Relaxed structures: TaS2

A uniaxial stress strained TaS2 along [11-20]. Positive strain is tensile. The atoms and the rest of the lattice relaxed, so that the only stress is the imposed one.

TaS2 (R-3m), +1.2% uniaxial strain along [11-20], relaxed in r2SCAN+D3(BJ) (VASP):
{"group": "C2/m", "cell": {"a": 5.809, "b": 3.404, "c": 12.094, "beta": 99.37}, "sites": [["S", "4i", 0.1273, 0.5, 0.8794], ["S", "4i", 0.2115, 0, 0.6261], ["Ta", "4i", 0.0806, 0, 0.2472]]}

TaS2 (R-3m), +1.2% uniaxial strain along [11-20], relaxed in rev-vdW-DF2 (VASP):
{"group": "C2/m", "cell": {"a": 5.788, "b": 3.389, "c": 12.077, "beta": 99.37}, "sites": [["S", "4i", 0.1278, 0.5, 0.8826], ["S", "4i", 0.2101, 0, 0.6246], ["Ta", "4i", 0.081, 0, 0.2464]]}

TaS2 (R-3m), +2.4% uniaxial strain along [11-20], relaxed in r2SCAN+D3(BJ) (VASP):
{"group": "C2/m", "cell": {"a": 5.794, "b": 3.444, "c": 12.073, "beta": 99.47}, "sites": [["S", "4i", 0.1282, 0.5, 0.8791], ["S", "4i", 0.2147, 0, 0.6265], ["Ta", "4i", 0.0786, 0, 0.2472]]}

TaS2 (R-3m), +2.4% uniaxial strain along [11-20], relaxed in rev-vdW-DF2 (VASP):
{"group": "C2/m", "cell": {"a": 5.773, "b": 3.43, "c": 12.052, "beta": 99.44}, "sites": [["S", "4i", 0.1291, 0.5, 0.8822], ["S", "4i", 0.2142, 0, 0.6249], ["Ta", "4i", 0.0783, 0, 0.2464]]}

TaS2 (R-3m), +3.6% uniaxial strain along [11-20], relaxed in r2SCAN+D3(BJ) (VASP):
{"group": "C2/m", "cell": {"a": 5.78, "b": 3.484, "c": 12.049, "beta": 99.56}, "sites": [["S", "4i", 0.1289, 0.5, 0.8788], ["S", "4i", 0.2179, 0, 0.6268], ["Ta", "4i", 0.0766, 0, 0.2472]]}

TaS2 (R-3m), +3.6% uniaxial strain along [11-20], relaxed in rev-vdW-DF2 (VASP):
{"group": "C2/m", "cell": {"a": 5.76, "b": 3.47, "c": 12.025, "beta": 99.51}, "sites": [["S", "4i", 0.1298, 0.5, 0.882], ["S", "4i", 0.2175, 0, 0.6253], ["Ta", "4i", 0.0764, 0, 0.2463]]}

TaS2 (R-3m), +3.6% uniaxial strain along [11-20], other dimensions held, relaxed in r2SCAN+D3(BJ) (VASP):
{"group": "C2/m", "cell": {"a": 5.825, "b": 3.484, "c": 12.113, "beta": 99.22}, "sites": [["S", "4i", 0.1276, 0.5, 0.8776], ["S", "4i", 0.2187, 0, 0.6279], ["Ta", "4i", 0.0768, 0, 0.2473]]}

TaS2 (R-3m), +3.6% uniaxial strain along [11-20], other dimensions held, relaxed in rev-vdW-DF2 (VASP):
{"group": "C2/m", "cell": {"a": 5.801, "b": 3.47, "c": 12.098, "beta": 99.2}, "sites": [["S", "4i", 0.1289, 0.5, 0.8808], ["S", "4i", 0.2187, 0, 0.6265], ["Ta", "4i", 0.0762, 0, 0.2463]]}
